Relaxed structures: GeSi3

In GeSi3, every Ge atom was replaced by C or Sn. Each began in the structure of GeSi3, and the atoms and the lattice relaxed within its symmetry.

GeSi3 (P3m1), relaxed in PBE (VASP):
{"group": "P3m1", "cell": {"a": 3.895, "c": 6.434}, "sites": [["Ge", "1a", 0, 0, 0.9368], ["Si", "1a", 0, 0, 0.5583], ["Si", "1c", "2/3", "1/3", 0.0675], ["Si", "1c", "2/3", "1/3", 0.4374]]}

SnSi3 (P3m1), held on the lattice of GeSi3, relaxed in PBE (VASP):
{"group": "P3m1", "cell": {"a": 3.895, "c": 6.434}, "sites": [["Si", "1a", 0, 0, 0.5417], ["Si", "1c", "2/3", "1/3", 0.0863], ["Si", "1c", "2/3", "1/3", 0.4408], ["Sn", "1a", 0, 0, 0.9312]]}
